Tetragonal ScBi2O4Br from first principles

This crystal was built from YBi2O4Br (P4/mmm) by replacing Y by Sc.

How was it computed?
Structure relaxed by r2SCAN in our DFT code. Also run on that structure: the hybrid HSE06 (VASP).

Computing times, on virtual CPUs of a shared AMD EPYC server
Method | k-points | One run
r2SCAN (our DFT code) | 7×7×3 | 18 s on 1 CPU
r2SCAN (VASP) | 7×7×3 | not given
LAK (VASP) | 7×7×3 | not given
rMS-RPBEl (VASP) | 7×7×3 | not given
HSE06 (VASP) | 4×4×2 | not given
PBE0-1/3+SOC (our DFT code) | 4×4×2 | 2.3 min on 2 CPUs
One run is the wall time to compute the 8-atom cell from scratch, at fixed geometry with those k-points, plus any analysis of its bands, orbitals and charges, which differs between methods.

A machine-learned potential finds that this structure, once disturbed, distorts and gains at least 10 meV per atom. Spin-orbit coupling is left out of the properties listed below, though the crystal holds Bi. The formation energy's elemental references include the Br2 molecule.

Where are the atoms?
The crystal is tetragonal (P4/mmm). Its primitive cell in JSON:
{"lattice_angstrom": [[3.782, 0.0, 0.0], [0.0, 3.782, 0.0], [0.0, 0.0, 9.2078]], "species": ["O", "O", "O", "O", "Br", "Sc", "Bi", "Bi"], "fractional": [[0.0, 0.5, 0.1384], [0.0, 0.5, 0.8616], [0.5, 0.0, 0.1384], [0.5, 0.0, 0.8616], [0.0, 0.0, 0.5], [0.0, 0.0, 0.0], [0.5, 0.5, 0.2624], [0.5, 0.5, 0.7376]]}

What does the calculation predict?
Property | Method and value
Band gap (eV) | r2SCAN gives 2.08, HSE06 gives 2.58
Formation energy (eV/atom) | r2SCAN gives −2.093
Volume per atom (Å³) | r2SCAN gives 16.46

In r2SCAN the gap is indirect; the conduction edge is mainly Bi p. PBE0-1/3 typically makes a semiconductor's gap 1.1 eV too wide. The hybrid PBE0-1/3+SOC in our DFT code disagrees on the band gap, giving 3.56 eV. Local-orbital LDA in the program CP2K disagrees on the band gap, giving 1.38 eV.

What is known of its stability?
At 0 K, PBEsol in our DFT code finds no imaginary vibration at the zone centre, though the machine-learned potential PET-MAD-S 1.6 finds it unstable, with imaginary vibration in a supercell of 32 atoms (down to 122i cm⁻¹).